Relaxed structures: K2TaNbO6

Biaxial strain was applied to K2TaNbO6 in the (110) plane. Positive strain is tensile. The atoms and the rest of the lattice relaxed, so that the only stress is the imposed one.

K2TaNbO6 (P4/mmm), -0.5% biaxial strain in the (110) plane, relaxed in PBEsol (VASP):
{"group": "Cmmm", "cell": {"a": 5.612, "b": 5.659, "c": 7.937}, "sites": [["K", "4k", 0, 0, 0.2487], ["Nb", "2b", 0, 0.5, 0], ["O", "4e", 0.25, 0.25, 0], ["O", "4f", 0.25, 0.25, 0.5], ["O", "4l", 0, 0.5, 0.2497], ["Ta", "2c", 0, 0.5, 0.5]]}

K2TaNbO6 (P4/mmm), +0.5% biaxial strain in the (110) plane, relaxed in PBEsol (VASP):
{"group": "Cmmm", "cell": {"a": 5.621, "b": 5.668, "c": 8.016}, "sites": [["K", "4k", 0, 0, 0.2488], ["Nb", "2b", 0, 0.5, 0], ["O", "4e", 0.25, 0.25, 0], ["O", "4f", 0.25, 0.25, 0.5], ["O", "4l", 0, 0.5, 0.2498], ["Ta", "2c", 0, 0.5, 0.5]]}

K2TaNbO6 (P4/mmm), +1% biaxial strain in the (110) plane, relaxed in PBEsol (VASP):
{"group": "Cmmm", "cell": {"a": 5.603, "b": 5.696, "c": 8.056}, "sites": [["K", "4k", 0, 0, 0.2488], ["Nb", "2b", 0, 0.5, 0], ["O", "4e", 0.25, 0.25, 0], ["O", "4f", 0.25, 0.25, 0.5], ["O", "4l", 0, 0.5, 0.2498], ["Ta", "2c", 0, 0.5, 0.5]]}

K2TaNbO6 (P4/mmm), +1% biaxial strain in the (110) plane, other dimensions held, relaxed in PBEsol (VASP):
{"group": "Cmmm", "cell": {"a": 5.64, "b": 5.696, "c": 8.056}, "sites": [["K", "4k", 0, 0, 0.2488], ["Nb", "2b", 0, 0.5, 0], ["O", "4e", 0.25, 0.25, 0], ["O", "4f", 0.25, 0.25, 0.5], ["O", "4l", 0, 0.5, 0.2498], ["Ta", "2c", 0, 0.5, 0.5]]}
